Relaxed structures: V3Pd

In V3Pd, one Pd atom in 8 was replaced by Mn, Fe or Cd. All runs used one cell of 32 atoms, in which the atoms and the lattice relaxed.

Mn substituting for Pd in V3Pd (Pm-3n), 1 in 8, relaxed in r2SCAN:
{"group": "Im-3", "cell": {"a": 9.526}, "sites": [["Mn", "2a", 0, 0, 0], ["Pd", "6b", 0, 0, 0.5], ["Pd", "8c", 0.25, 0.25, 0.25], ["V", "24g", 0, 0.1235, 0.2425], ["V", "24g", 0, 0.3754, 0.2508]]}

Mn substituting for Pd in V3Pd (Pm-3n), 1 in 8, relaxed in PBEsol:
{"group": "Im-3", "cell": {"a": 9.465}, "sites": [["Mn", "2a", 0, 0, 0], ["Pd", "6b", 0, 0, 0.5], ["Pd", "8c", 0.25, 0.25, 0.25], ["V", "24g", 0, 0.1232, 0.2428], ["V", "24g", 0, 0.3753, 0.2507]]}

Mn substituting for Pd in V3Pd (Pm-3n), 1 in 8, relaxed in HSE06:
{"group": "Im-3", "cell": {"a": 9.483}, "sites": [["Mn", "2a", 0, 0, 0], ["Pd", "6b", 0, 0, 0.5], ["Pd", "8c", 0.25, 0.25, 0.25], ["V", "24g", 0, 0.1244, 0.2403], ["V", "24g", 0, 0.3768, 0.2504]]}

Mn substituting for Pd in V3Pd (Pm-3n), 1 in 8, relaxed in HISS:
{"group": "Im-3", "cell": {"a": 9.448}, "sites": [["Mn", "2a", 0, 0, 0], ["Pd", "6b", 0, 0, 0.5], ["Pd", "8c", 0.25, 0.25, 0.25], ["V", "24g", 0, 0.1243, 0.239], ["V", "24g", 0, 0.3776, 0.2502]]}

Fe substituting for Pd in V3Pd (Pm-3n), 1 in 8, relaxed in r2SCAN:
{"group": "Im-3", "cell": {"a": 9.522}, "sites": [["Fe", "2a", 0, 0, 0], ["Pd", "6b", 0, 0, 0.5], ["Pd", "8c", 0.25, 0.25, 0.25], ["V", "24g", 0, 0.1231, 0.2426], ["V", "24g", 0, 0.3751, 0.2505]]}

Fe substituting for Pd in V3Pd (Pm-3n), 1 in 8, relaxed in PBEsol:
{"group": "Im-3", "cell": {"a": 9.462}, "sites": [["Fe", "2a", 0, 0, 0], ["Pd", "6b", 0, 0, 0.5], ["Pd", "8c", 0.25, 0.25, 0.25], ["V", "24g", 0, 0.1229, 0.2428], ["V", "24g", 0, 0.3752, 0.2504]]}

Fe substituting for Pd in V3Pd (Pm-3n), 1 in 8, relaxed in HSE06:
{"group": "Im-3", "cell": {"a": 9.479}, "sites": [["Fe", "2a", 0, 0, 0], ["Pd", "6b", 0, 0, 0.5], ["Pd", "8c", 0.25, 0.25, 0.25], ["V", "24g", 0, 0.1236, 0.2408], ["V", "24g", 0, 0.376, 0.2502]]}

Fe substituting for Pd in V3Pd (Pm-3n), 1 in 8, relaxed in HISS:
{"group": "Im-3", "cell": {"a": 9.452}, "sites": [["Fe", "2a", 0, 0, 0], ["Pd", "6b", 0, 0, 0.5], ["Pd", "8c", 0.25, 0.25, 0.25], ["V", "24g", 0, 0.121, 0.2416], ["V", "24g", 0, 0.3753, 0.2501]]}

Cd substituting for Pd in V3Pd (Pm-3n), 1 in 8, relaxed in r2SCAN:
{"group": "Im-3", "cell": {"a": 9.592}, "sites": [["Cd", "2a", 0, 0, 0], ["Pd", "6b", 0, 0, 0.5], ["Pd", "8c", 0.25, 0.25, 0.25], ["V", "24g", 0, 0.1286, 0.2529], ["V", "24g", 0, 0.3767, 0.2509]]}

Cd substituting for Pd in V3Pd (Pm-3n), 1 in 8, relaxed in PBEsol:
{"group": "Im-3", "cell": {"a": 9.53}, "sites": [["Cd", "2a", 0, 0, 0], ["Pd", "6b", 0, 0, 0.5], ["Pd", "8c", 0.25, 0.25, 0.25], ["V", "24g", 0, 0.1286, 0.2535], ["V", "24g", 0, 0.3758, 0.2508]]}

Cd substituting for Pd in V3Pd (Pm-3n), 1 in 8, relaxed in HSE06:
{"group": "Im-3", "cell": {"a": 9.545}, "sites": [["Cd", "2a", 0, 0, 0], ["Pd", "6b", 0, 0, 0.5], ["Pd", "8c", 0.25, 0.25, 0.25], ["V", "24g", 0, 0.13, 0.2506], ["V", "24g", 0, 0.3788, 0.2516]]}

Cd substituting for Pd in V3Pd (Pm-3n), 1 in 8, relaxed in HISS:
{"group": "Im-3", "cell": {"a": 9.555}, "sites": [["Cd", "2a", 0, 0, 0], ["Pd", "6b", 0, 0, 0.5], ["Pd", "8c", 0.25, 0.25, 0.25], ["V", "24g", 0, 0.1327, 0.2536], ["V", "24g", 0, 0.3763, 0.2513]]}
